Crystal record: Mn5Ir (P-62m)

The starting structure is a calculated one from the Alexandria database (agm003197630).

PBEsol: plane-wave DFT (our DFT code), gave the structure
HSE06: hybrid DFT (our DFT code), at the PBEsol geometry
MACE-MPA-0: machine-learned potential, relaxed for itself
HISS: hybrid DFT (our DFT code), at the PBEsol geometry

Computing times, on virtual CPUs of a shared AMD EPYC server
Method | k-points | One run
PBEsol (our DFT code) | 10×10×9 | 32 s on 1 CPU
r2SCAN (VASP) | 10×10×9 | not given
OFR2 (VASP) | 10×10×9 | not given
HSE06 (our DFT code) | 10×10×9 | 53 s on 8 CPUs
HISS (our DFT code) | 10×10×9 | 1.9 min on 8 CPUs
MACE-MPA-0 | n/a | under 1 s on 1 CPU
One run is the wall time to compute the 6-atom cell from scratch, at fixed geometry with those k-points, plus any analysis of its bands, orbitals and charges, which differs between methods.

The properties listed below are for a state with no moment on Mn. The formation energy's elemental references include antiferromagnetic fcc Mn. HSE06 tends to make a metal's bands too wide and its moments too large, so a GGA is often nearer to measurement. HISS tends to make a metal's bands too wide and its moments too large, so a GGA is often nearer to measurement. HISS is a doubly range-separated hybrid on PBE, with exact exchange only at middle range. The density of states is a broadened average over interpolated bands, and can be 20% or more from the value at the Fermi level itself.

Property | Method and value
Formation energy (eV/atom) | PBEsol gives −0.128, MACE-MPA-0 gives −0.142
Volume per atom (Å³) | PBEsol gives 10.97, MACE-MPA-0 gives 11.60
Bulk modulus (GPa) | PBEsol gives 327, MACE-MPA-0 gives 179
Density of states at E_F (states/eV per atom) | PBEsol gives 1.14, HSE06 gives 0.79, HISS gives 0.66
Shear modulus (GPa) | PBEsol gives 172, MACE-MPA-0 gives 93
Debye temperature from elasticity (K) | PBEsol gives 570, MACE-MPA-0 gives 423

It has no band gap in PBEsol, and the states at the Fermi level are mainly Mn d. It has none in HSE06 or HISS either.

At 0 K, PBEsol finds no imaginary vibration at the zone centre.

The crystal is hexagonal (P-62m). Its primitive cell in JSON:
{"lattice_angstrom": [[4.3607, 0.0, 0.0], [-2.1804, 3.7765, 0.0], [0.0, 0.0, 3.9972]], "species": ["Mn", "Mn", "Mn", "Mn", "Mn", "Ir"], "fractional": [[0.3333, 0.6667, 0.0], [0.6667, 0.3333, 0.0], [0.3437, 0.0, 0.5], [0.6563, 0.6563, 0.5], [0.0, 0.3437, 0.5], [0.0, 0.0, 0.0]]}